Relaxed structures: HfTi4C5

One point defect at a time was put into HfTi4C5: C vacancy (site 1 of 3); C vacancy (site 3 of 3); Ti vacancy (site 2 of 2). The perfect cell has 40 atoms. Its lattice was held, and the atoms relaxed.

A neutral C vacancy (site 1 of 3) in HfTi4C5 (R-3m), 40-atom cell, relaxed in r2SCAN:
{"group": "R3m", "cell": {"a": 6.223, "c": 37.991}, "sites": [["C", "3a", 0, 0, 0.0003], ["C", "3a", 0, 0, 0.2018], ["C", "3a", 0, 0, 0.3992], ["C", "3a", 0, 0, 0.6012], ["C", "9b", 0.0003, 0.5001, 0.7973], ["C", "9b", 0.0008, 0.5004, 0.0001], ["C", "9b", 0.0032, 0.5016, 0.3992], ["C", "9b", 0.1669, 0.3337, 0.9347], ["C", "9b", 0.1672, 0.3344, 0.536], ["Hf", "3a", 0, 0, 0.4996], ["Hf", "9b", 0.1692, 0.3383, 0.8348], ["Ti", "3a", 0, 0, 0.0984], ["Ti", "3a", 0, 0, 0.3006], ["Ti", "3a", 0, 0, 0.6996], ["Ti", "3a", 0, 0, 0.9023], ["Ti", "9b", 0.0006, 0.5003, 0.3006], ["Ti", "9b", 0.003, 0.5015, 0.6983], ["Ti", "9b", 0.0129, 0.5064, 0.0961], ["Ti", "9b", 0.1677, 0.3354, 0.2361]]}

A neutral C vacancy (site 1 of 3) in HfTi4C5 (R-3m), 40-atom cell, relaxed in PBEsol:
{"group": "R3m", "cell": {"a": 6.176, "c": 37.676}, "sites": [["C", "3a", 0, 0, 0.0002], ["C", "3a", 0, 0, 0.202], ["C", "3a", 0, 0, 0.399], ["C", "3a", 0, 0, 0.6013], ["C", "9b", 0.0002, 0.5001, 0.7971], ["C", "9b", 0.0006, 0.5003, 0.0001], ["C", "9b", 0.0028, 0.5014, 0.399], ["C", "9b", 0.1668, 0.3337, 0.9348], ["C", "9b", 0.1671, 0.3342, 0.5362], ["Hf", "3a", 0, 0, 0.4996], ["Hf", "9b", 0.1689, 0.3378, 0.8347], ["Ti", "3a", 0, 0, 0.0983], ["Ti", "3a", 0, 0, 0.3007], ["Ti", "3a", 0, 0, 0.6996], ["Ti", "3a", 0, 0, 0.9024], ["Ti", "9b", 0.0005, 0.5003, 0.3007], ["Ti", "9b", 0.0027, 0.5013, 0.6984], ["Ti", "9b", 0.0123, 0.5062, 0.0962], ["Ti", "9b", 0.1675, 0.3351, 0.2362]]}

A neutral C vacancy (site 3 of 3) in HfTi4C5 (R-3m), 40-atom cell, relaxed in r2SCAN:
{"group": "R-3m", "cell": {"a": 6.223, "c": 37.991}, "sites": [["C", "6c", 0, 0, 0.2031], ["C", "6c", 0, 0, 0.3979], ["C", "9e", 0, 0.5, 0], ["C", "18h", 0.0008, 0.5004, 0.203], ["C", "18h", 0.0031, 0.5015, 0.602], ["Hf", "3b", 0, 0, 0.5], ["Hf", "9d", 0, 0.5, 0.5], ["Ti", "6c", 0, 0, 0.0974], ["Ti", "6c", 0, 0, 0.3011], ["Ti", "18h", 0.0027, 0.5014, 0.9013], ["Ti", "18h", 0.0126, 0.5063, 0.2992]]}

A neutral C vacancy (site 3 of 3) in HfTi4C5 (R-3m), 40-atom cell, relaxed in PBEsol:
{"group": "R-3m", "cell": {"a": 6.176, "c": 37.676}, "sites": [["C", "6c", 0, 0, 0.2033], ["C", "6c", 0, 0, 0.398], ["C", "9e", 0, 0.5, 0], ["C", "18h", 0.0006, 0.5003, 0.2031], ["C", "18h", 0.0027, 0.5013, 0.6021], ["Hf", "3b", 0, 0, 0.5], ["Hf", "9d", 0, 0.5, 0.5], ["Ti", "6c", 0, 0, 0.0974], ["Ti", "6c", 0, 0, 0.3011], ["Ti", "18h", 0.0024, 0.5012, 0.9015], ["Ti", "18h", 0.012, 0.506, 0.2993]]}

A neutral Ti vacancy (site 2 of 2) in HfTi4C5 (R-3m), 40-atom cell, relaxed in r2SCAN:
{"group": "R3m", "cell": {"a": 6.223, "c": 37.991}, "sites": [["C", "3a", 0, 0, 0.2034], ["C", "3a", 0, 0, 0.3979], ["C", "3a", 0, 0, 0.602], ["C", "3a", 0, 0, 0.7972], ["C", "3a", 0, 0, 0.9994], ["C", "9b", 0.0105, 0.5053, 0.6006], ["C", "9b", 0.1667, 0.3335, 0.5361], ["C", "9b", 0.1668, 0.3337, 0.732], ["C", "9b", 0.167, 0.334, 0.1305], ["C", "9b", 0.1719, 0.3438, 0.3343], ["Hf", "3a", 0, 0, 0.5007], ["Hf", "9b", 0.1669, 0.3338, 0.8333], ["Ti", "3a", 0, 0, 0.097], ["Ti", "3a", 0, 0, 0.6997], ["Ti", "3a", 0, 0, 0.9016], ["Ti", "9b", 0.0005, 0.5003, 0.0978], ["Ti", "9b", 0.0055, 0.5027, 0.9035], ["Ti", "9b", 0.1668, 0.3335, 0.634], ["Ti", "9b", 0.1694, 0.3389, 0.0313]]}

A neutral Ti vacancy (site 2 of 2) in HfTi4C5 (R-3m), 40-atom cell, relaxed in PBEsol:
{"group": "R3m", "cell": {"a": 6.176, "c": 37.676}, "sites": [["C", "3a", 0, 0, 0.2036], ["C", "3a", 0, 0, 0.3979], ["C", "3a", 0, 0, 0.602], ["C", "3a", 0, 0, 0.797], ["C", "3a", 0, 0, 0.9995], ["C", "9b", 0.0087, 0.5044, 0.601], ["C", "9b", 0.1667, 0.3334, 0.7317], ["C", "9b", 0.1668, 0.3336, 0.5365], ["C", "9b", 0.1669, 0.3338, 0.1303], ["C", "9b", 0.171, 0.342, 0.334], ["Hf", "3a", 0, 0, 0.5006], ["Hf", "9b", 0.1669, 0.3338, 0.8334], ["Ti", "3a", 0, 0, 0.097], ["Ti", "3a", 0, 0, 0.6996], ["Ti", "3a", 0, 0, 0.9018], ["Ti", "9b", 0.0006, 0.5003, 0.0977], ["Ti", "9b", 0.0046, 0.5023, 0.9034], ["Ti", "9b", 0.1667, 0.3334, 0.6341], ["Ti", "9b", 0.169, 0.338, 0.0314]]}
